Relaxed structures: AuNiO2

The amount of Cl in AuNiO2 was varied, by putting it in place of one O atom (next to 4 Ni) in cells of 32, 16 and 8 atoms. In each cell the atoms and the lattice relaxed.

Cl substituting for O (next to 4 Ni) in AuNiO2 (P-4m2), 6.25% Cl, relaxed in PBEsol (VASP):
{"group": "I-4m2", "cell": {"a": 5.932, "c": 22.327}, "sites": [["Au", "8i", 0, 0.2461, 0.4307], ["Au", "8i", 0, 0.2535, 0.9301], ["Cl", "2c", 0, 0.5, 0.25], ["Ni", "8i", 0, 0.2378, 0.1874], ["Ni", "8i", 0, 0.2489, 0.6981], ["O", "2a", 0, 0, 0], ["O", "2b", 0, 0, 0.5], ["O", "2d", 0, 0.5, 0.75], ["O", "4e", 0, 0, 0.1332], ["O", "4e", 0, 0, 0.2445], ["O", "4e", 0, 0, 0.3528], ["O", "4f", 0, 0.5, 0.1352], ["O", "4f", 0, 0.5, 0.5057], ["O", "4f", 0, 0.5, 0.6437]]}

Cl substituting for O (next to 4 Ni) in AuNiO2 (P-4m2), 12.5% Cl, relaxed in PBEsol (VASP):
16
Lattice="4.2943 -0.0013 0.1009 0.001 -4.2991 0.0149 -1.9314 2.1867 -11.1262" pbc="T T T"
O 2.352 0.038 -10.964
Au -0.883 -1.057 -9.576
Au 1.231 1.124 -9.532
O 0.146 -2.12 -8.044
O 2.295 0.025 -8.021
Ni -1.014 1.029 -6.905
Ni 1.272 -0.99 -6.845
Cl 0.106 -2.136 -5.513
O 2.251 0.015 -5.472
Ni 1.213 -3.275 -4.13
Ni 3.227 -0.987 -4.091
O 0.042 -2.129 -2.983
O 2.188 0.02 -2.921
Au 1.068 -1.075 -1.46
Au 3.248 -3.192 -1.402
O 2.137 0.004 0.022

Cl substituting for O (next to 4 Ni) in AuNiO2 (P-4m2), 25% Cl, spin-polarized, relaxed in PBEsol (VASP):
8
Lattice="2.2168 -2.2173 0.0476 2.2168 2.2173 0.0476 -0.2412 0 11.2317" pbc="T T T"
O 2.217 0 0.048
Au 1.077 1.109 1.467
O 2.155 0 2.911
Ni 1.023 -1.109 4.023
Cl 2.096 0 5.663
Ni 0.953 1.109 7.256
O 2.037 0 8.416
Au 0.898 -1.109 9.813
